Relaxed structures: Ga3Al2Sb3Bi2

Biaxial strain was applied to Ga3Al2Sb3Bi2 in the (0001) plane. Positive strain is tensile. Indices refer to the conventional cell of the ordered crystal (R3m). The atoms and the rest of the lattice relaxed, so that the only stress is the imposed one.

Ga3Al2Sb3Bi2 (R3m), -2% biaxial strain in the (0001) plane, relaxed in PBEsol (VASP):
{"group": "R3m", "cell": {"a": 4.305, "c": 54.37}, "sites": [["Al", "3a", 0, 0, 0.1992], ["Al", "3a", 0, 0, 0.3984], ["Bi", "3a", 0, 0, 0.5511], ["Bi", "3a", 0, 0, 0.7502], ["Ga", "3a", 0, 0, 0.6012], ["Ga", "3a", 0, 0, 0.8003], ["Ga", "3a", 0, 0, 0.9995], ["Sb", "3a", 0, 0, 0.1501], ["Sb", "3a", 0, 0, 0.3493], ["Sb", "3a", 0, 0, 0.9508]]}

Ga3Al2Sb3Bi2 (R3m), -1% biaxial strain in the (0001) plane, relaxed in PBEsol (VASP):
{"group": "R3m", "cell": {"a": 4.349, "c": 54.079}, "sites": [["Al", "3a", 0, 0, 0.6014], ["Al", "3a", 0, 0, 0.8006], ["Bi", "3a", 0, 0, 0.25], ["Bi", "3a", 0, 0, 0.4491], ["Ga", "3a", 0, 0, 0.0004], ["Ga", "3a", 0, 0, 0.1995], ["Ga", "3a", 0, 0, 0.3987], ["Sb", "3a", 0, 0, 0.0494], ["Sb", "3a", 0, 0, 0.6508], ["Sb", "3a", 0, 0, 0.8501]]}

Ga3Al2Sb3Bi2 (R3m), +1% biaxial strain in the (0001) plane, relaxed in PBEsol (VASP):
{"group": "R3m", "cell": {"a": 4.437, "c": 53.506}, "sites": [["Al", "3a", 0, 0, 0.6011], ["Al", "3a", 0, 0, 0.8003], ["Bi", "3a", 0, 0, 0.2504], ["Bi", "3a", 0, 0, 0.4496], ["Ga", "3a", 0, 0, 0], ["Ga", "3a", 0, 0, 0.1993], ["Ga", "3a", 0, 0, 0.3984], ["Sb", "3a", 0, 0, 0.0496], ["Sb", "3a", 0, 0, 0.6511], ["Sb", "3a", 0, 0, 0.8503]]}

Ga3Al2Sb3Bi2 (R3m), +2% biaxial strain in the (0001) plane, relaxed in PBEsol (VASP):
{"group": "R3m", "cell": {"a": 4.48, "c": 53.232}, "sites": [["Al", "3a", 0, 0, 0.1999], ["Al", "3a", 0, 0, 0.3991], ["Bi", "3a", 0, 0, 0.5503], ["Bi", "3a", 0, 0, 0.7495], ["Ga", "3a", 0, 0, 0.0001], ["Ga", "3a", 0, 0, 0.6017], ["Ga", "3a", 0, 0, 0.8009], ["Sb", "3a", 0, 0, 0.1496], ["Sb", "3a", 0, 0, 0.3488], ["Sb", "3a", 0, 0, 0.9503]]}

Ga3Al2Sb3Bi2 (R3m), +2% biaxial strain in the (0001) plane, other dimensions held, relaxed in PBEsol (VASP):
{"group": "R3m", "cell": {"a": 4.48, "c": 53.796}, "sites": [["Al", "3a", 0, 0, 0.1997], ["Al", "3a", 0, 0, 0.399], ["Bi", "3a", 0, 0, 0.5504], ["Bi", "3a", 0, 0, 0.7496], ["Ga", "3a", 0, 0, 0], ["Ga", "3a", 0, 0, 0.6016], ["Ga", "3a", 0, 0, 0.8008], ["Sb", "3a", 0, 0, 0.1497], ["Sb", "3a", 0, 0, 0.3489], ["Sb", "3a", 0, 0, 0.9504]]}
